Relaxed structures: NaH6TeO6F

A uniaxial stress strained NaH6TeO6F along [0001]. Positive strain is tensile. Indices refer to the conventional cell of the ordered crystal (R3). The atoms and the rest of the lattice relaxed, so that the only stress is the imposed one.

NaH6TeO6F (R3), -0.8% uniaxial strain along [0001], relaxed in PBE (VASP):
{"group": "R3", "cell": {"a": 6.143, "c": 13.394}, "sites": [["F", "3a", 0, 0, 0.5591], ["H", "9b", 0.0407, 0.2582, 0.5799], ["H", "9b", 0.1452, 0.7918, 0.808], ["Na", "3a", 0, 0, 0.3776], ["O", "9b", 0.0461, 0.2829, 0.9197], ["O", "9b", 0.0741, 0.6786, 0.7485], ["Te", "3a", 0, 0, 0.0023]]}

NaH6TeO6F (R3), -1.6% uniaxial strain along [0001], relaxed in PBE (VASP):
{"group": "R3", "cell": {"a": 6.162, "c": 13.286}, "sites": [["F", "3a", 0, 0, 0.5596], ["H", "9b", 0.0418, 0.2581, 0.5797], ["H", "9b", 0.1448, 0.7919, 0.8083], ["Na", "3a", 0, 0, 0.3774], ["O", "9b", 0.0443, 0.2815, 0.919], ["O", "9b", 0.0739, 0.677, 0.7489], ["Te", "3a", 0, 0, 0.0023]]}

NaH6TeO6F (R3), -2.4% uniaxial strain along [0001], relaxed in PBE (VASP):
{"group": "R3", "cell": {"a": 6.182, "c": 13.178}, "sites": [["F", "3a", 0, 0, 0.5603], ["H", "9b", 0.0429, 0.258, 0.5795], ["H", "9b", 0.1445, 0.792, 0.8086], ["Na", "3a", 0, 0, 0.3772], ["O", "9b", 0.0424, 0.2799, 0.9184], ["O", "9b", 0.0737, 0.6752, 0.7493], ["Te", "3a", 0, 0, 0.0023]]}

NaH6TeO6F (R3), -2.4% uniaxial strain along [0001], other dimensions held, relaxed in PBE (VASP):
{"group": "R3", "cell": {"a": 6.126, "c": 13.178}, "sites": [["F", "3a", 0, 0, 0.5592], ["H", "9b", 0.0401, 0.2566, 0.5791], ["H", "9b", 0.144, 0.7935, 0.8095], ["Na", "3a", 0, 0, 0.3754], ["O", "9b", 0.0456, 0.2833, 0.9188], ["O", "9b", 0.0727, 0.6782, 0.7492], ["Te", "3a", 0, 0, 0.0028]]}
